Relaxed structures: SrAu2ZnSn

Films of SrAu2ZnSn with (100) faces were cut to different thicknesses. Each has the bulk's composition, and bare surfaces. The in-plane lattice was held at the bulk's, and all atoms relaxed.

SrAu2ZnSn (I-4m2), relaxed in PBEsol:
{"group": "I-4m2", "cell": {"a": 4.398, "c": 11.721}, "sites": [["Au", "4e", 0, 0, 0.3842], ["Sn", "2c", 0, 0.5, 0.25], ["Sr", "2a", 0, 0, 0], ["Zn", "2d", 0, 0.5, 0.75]]}

The (100) surface of SrAu2ZnSn (I-4m2), 4.4 Å film, relaxed in r2SCAN:
10
Lattice="11.6311 0 0 0 4.4713 0 0 0 15.1988" pbc="T T F"
Sn 8.824 0 5.956
Au 10.431 2.236 6.399
Sr 5.597 2.236 6.695
Zn 2.759 0 7.012
Au 1.467 2.236 6.987
Au 7.282 0 8.211
Zn 8.575 2.236 8.187
Sr 11.412 0 8.504
Au 4.616 0 8.799
Sn 3.008 2.236 9.243

The (100) surface of SrAu2ZnSn (I-4m2), 4.4 Å film, relaxed in PBEsol:
10
Lattice="11.7207 0 0 0 4.3975 0 0 0 15.1988" pbc="T T F"
Sn 8.886 0 5.974
Au 10.562 2.199 6.356
Sr 5.626 2.199 6.751
Au 1.461 2.199 6.977
Zn 2.768 0 7.16
Zn 8.628 2.199 8.039
Au 7.321 0 8.222
Sr 11.486 0 8.448
Au 4.701 0 8.843
Sn 3.025 2.199 9.225

The (100) surface of SrAu2ZnSn (I-4m2), 6.6 Å film, relaxed in r2SCAN:
15
Lattice="11.6311 0 0 0 4.4713 0 0 0 17.3976" pbc="T T F"
Sn 8.669 0 6.153
Au 10.171 2.236 6.512
Zn 2.716 0 6.718
Au 1.259 2.236 6.747
Sr 6.004 2.236 6.693
Au 4.673 0 8.699
Au 7.456 0 8.699
Sr 11.418 0 8.699
Sn 3.117 2.236 8.699
Zn 8.746 2.236 8.699
Zn 2.716 0 10.68
Au 1.259 2.236 10.651
Sr 6.004 2.236 10.705
Au 10.171 2.236 10.885
Sn 8.669 0 11.245

The (100) surface of SrAu2ZnSn (I-4m2), 6.6 Å film, relaxed in PBEsol:
15
Lattice="11.7207 0 0 0 4.3975 0 0 0 17.3976" pbc="T T F"
Sn 8.732 0 6.171
Au 10.272 2.199 6.526
Sr 6.078 2.199 6.738
Zn 2.7 0 6.77
Au 1.243 2.199 6.791
Au 4.738 0 8.699
Au 7.501 0 8.699
Sr 11.489 0 8.699
Sn 3.15 2.199 8.699
Zn 8.838 2.199 8.699
Zn 2.7 0 10.628
Au 1.243 2.199 10.607
Sr 6.078 2.199 10.659
Au 10.272 2.199 10.872
Sn 8.732 0 11.227

The (100) surface of SrAu2ZnSn (I-4m2), 8.8 Å film, relaxed in r2SCAN:
20
Lattice="11.6311 0 0 0 4.4713 0 0 0 19.5965" pbc="T T F"
Sn 8.84 0 6.183
Zn 2.886 0 6.442
Sr 5.511 2.236 6.636
Au 10.441 2.236 6.629
Au 1.584 2.236 6.688
Au 7.087 0 8.273
Zn 8.651 2.236 8.479
Sr 0.093 0 8.71
Au 4.404 0 8.847
Sn 2.843 2.236 9.111
Sn 8.659 0 10.485
Au 10.22 2.236 10.75
Sr 5.908 2.236 10.886
Zn 2.835 0 11.117
Au 1.272 2.236 11.324
Au 7.4 0 12.908
Au 4.625 0 12.967
Sr 11.326 0 12.96
Zn 8.702 2.236 13.155
Sn 3.024 2.236 13.413

The (100) surface of SrAu2ZnSn (I-4m2), 8.8 Å film, relaxed in PBEsol:
20
Lattice="11.7207 0 0 0 4.3975 0 0 0 19.5965" pbc="T T F"
Sn 8.908 0 6.253
Zn 2.91 0 6.564
Au 1.537 2.199 6.703
Sr 5.584 2.199 6.688
Au 10.523 2.199 6.673
Au 7.136 0 8.33
Zn 8.72 2.199 8.509
Sr 0.09 0 8.731
Au 4.467 0 8.843
Sn 2.868 2.199 9.08
Sn 8.729 0 10.517
Au 10.328 2.199 10.754
Sr 5.95 2.199 10.865
Zn 2.859 0 11.087
Au 1.276 2.199 11.266
Au 4.663 0 12.924
Au 7.398 0 12.893
Sr 11.444 0 12.908
Zn 8.771 2.199 13.033
Sn 3.047 2.199 13.343

The (100) surface of SrAu2ZnSn (I-4m2), 11.0 Å film, relaxed in r2SCAN:
25
Lattice="11.6311 0 0 0 4.4713 0 0 0 21.7953" pbc="T T F"
Sn 8.718 0 6.109
Au 10.247 2.236 6.498
Zn 2.757 0 6.669
Au 1.347 2.236 6.701
Sr 5.879 2.236 6.675
Au 7.33 0 8.497
Zn 8.751 2.236 8.611
Au 4.567 0 8.723
Sr 11.509 0 8.69
Sn 2.994 2.236 8.868
Zn 2.868 0 10.898
Sn 8.628 0 10.898
Au 1.219 2.236 10.898
Sr 5.96 2.236 10.898
Au 10.145 2.236 10.898
Sn 2.994 2.236 12.927
Au 4.567 0 13.072
Sr 11.509 0 13.105
Zn 8.751 2.236 13.184
Au 7.33 0 13.299
Zn 2.757 0 15.126
Au 1.347 2.236 15.094
Sr 5.879 2.236 15.12
Au 10.247 2.236 15.297
Sn 8.718 0 15.686

The (100) surface of SrAu2ZnSn (I-4m2), 11.0 Å film, relaxed in PBEsol:
25
Lattice="11.7207 0 0 0 4.3975 0 0 0 21.7953" pbc="T T F"
Sn 8.781 0 6.168
Au 10.355 2.199 6.533
Sr 5.927 2.199 6.737
Zn 2.76 0 6.765
Au 1.335 2.199 6.756
Au 7.362 0 8.526
Zn 8.831 2.199 8.625
Sr 11.596 0 8.714
Au 4.628 0 8.758
Sn 3.013 2.199 8.897
Zn 2.897 0 10.898
Sn 8.697 0 10.898
Au 1.21 2.199 10.898
Sr 6.003 2.199 10.898
Au 10.25 2.199 10.898
Sn 3.013 2.199 12.898
Au 4.628 0 13.037
Sr 11.596 0 13.081
Zn 8.831 2.199 13.17
Au 7.362 0 13.269
Zn 2.76 0 15.03
Au 1.335 2.199 15.039
Sr 5.927 2.199 15.058
Au 10.355 2.199 15.263
Sn 8.781 0 15.627
